Na6AsPS8 (Pm)

This crystal was modelled from Ag3AsS4 (Pmn21) by replacing Ag by Na, then replacing 50% of the As by P in an ordered pattern.

Method
VASP relaxed the cell in HSE06, with PBE PAW potentials (Na_pv, P, S, As), a 370 eV cutoff, Gaussian smearing of 0.02 eV, 25% exact exchange screened at 0.2 1/Å, and energies, forces and stresses corrected to twice the k-points along each axis by r2SCAN's change. A copy was also relaxed with r2SCAN (VASP).

Computing times, on virtual CPUs of a shared Intel Xeon server
Method | k-points | One run
HSE06 (VASP) | 2×2×2 | 6.3 min on 4 CPUs
r2SCAN (VASP) | 3×3×4 | 5.5 min on 2 CPUs
TPSS (VASP) | 3×3×4 | 8 min on 1 CPU
r2SCANh (VASP) | 2×2×2 | 3.5 min on 8 CPUs
One run is the wall time to compute the 16-atom cell from scratch, at fixed geometry with those k-points, plus any analysis of its bands, orbitals and charges, which differs between methods. Semilocal runs correct the energies, forces and stresses of HSE06 (VASP) for a coarse k-mesh, and a single run's time leaves them out.

The formation energy's elemental references include orthorhombic P and the S8 molecule. Optical values are for the mean permittivity over polarisations, from direct transitions, broadened by 0.1 eV or more, and lack excitons, local fields and phonons. They have a k-mesh of their own (4×4×6), which can leave them a few per cent off. For HSE06 they come from its own bands, often on a coarser mesh. In tests on transparent crystals, the index at 589 nm was typically 11% too high in PBEsol and 6% too high in r2SCAN, and 3 or 4% off with the hybrid HSE06. The HSE06 k-mesh is coarse, which can put its gap about 0.1 eV off.

Structure
data_Na6AsPS8
_symmetry_space_group_name_H-M 'Pm'
_symmetry_Int_Tables_number 6
_cell_length_a 6.803
_cell_length_b 8.518
_cell_length_c 7.336
_cell_angle_alpha 90
_cell_angle_beta 90.26
_cell_angle_gamma 90
loop_
_atom_site_label
_atom_site_fract_x
_atom_site_fract_y
_atom_site_fract_z
S1 0.578 0 0.0725
S2 0.0717 0.5 0.9106
S3 0.1731 0 0.8115
S4 0.6503 0.5 0.1942
S5 0.5675 0.197 0.6802
S6 0.0704 0.2908 0.3264
P1 0.4722 0 0.8117
As1 0.9671 0.5 0.1883
Na1 0.986 0 0.1415
Na2 0.4819 0.5 0.8529
Na3 0.4731 0.2349 0.3121
Na4 0.9698 0.2533 0.6897

Properties
Property | HSE06 | r2SCAN
Band gap (eV) | 3.49 | 2.58
Formation energy (eV/atom) | −0.878 | −0.953
Volume per atom (Å³) | 26.57 | 26.22
Reflectance at 589 nm (%) | 9.7 | 11.6

In HSE06 the gap is nearly direct; the conduction edge is mainly S p and As s.

Stability
At 0 K, the machine-learned potential PET-MAD-S 1.6 finds it unstable, with imaginary vibration in a supercell of 32 atoms (down to 30i cm⁻¹).